Relaxed structures: ZrSe2

The amount of In in strained ZrSe2 was varied, by putting it in place of one Zr atom in cells of 27 and 12 atoms. In each cell the atoms and the lattice normal to the strained plane relaxed.

ZrSe2 (P-3m1), under +1% of biaxial strain in the (0001) plane, relaxed in PBE+D3(BJ) (VASP):
{"group": "P-3m1", "cell": {"a": 3.776, "c": 6.012}, "sites": [["Se", "2d", "1/3", "2/3", 0.263], ["Zr", "1a", 0, 0, 0]]}

In substituting for Zr in ZrSe2 (P-3m1), under +1% of biaxial strain in the (0001) plane, 11.1% In, relaxed in PBE+D3(BJ) (VASP):
{"group": "R-3m", "cell": {"a": 11.329, "c": 17.905}, "sites": [["In", "3a", 0, 0, 0], ["Se", "18h", 0.1033, 0.5516, 0.5769], ["Se", "18h", 0.1108, 0.2216, 0.2454], ["Se", "18h", 0.1111, 0.5556, 0.2446], ["Zr", "6c", 0, 0, 0.3336], ["Zr", "18f", 0, 0.3327, 0]]}

In substituting for Zr in ZrSe2 (P-3m1), under +1% of biaxial strain in the (0001) plane, 25% In, relaxed in PBE+D3(BJ) (VASP):
{"group": "C2/m", "cell": {"a": 11.89, "b": 7.553, "c": 8.784, "beta": 131.88}, "sites": [["In", "2a", 0, 0, 0], ["Se", "4i", 0.194, 0.5, 0.6591], ["Se", "4i", 0.2009, 0, 0.6693], ["Se", "8j", 0.0476, 0.2571, 0.8254], ["Zr", "2b", 0, 0.5, 0], ["Zr", "4f", 0.25, 0.25, 0.5]]}
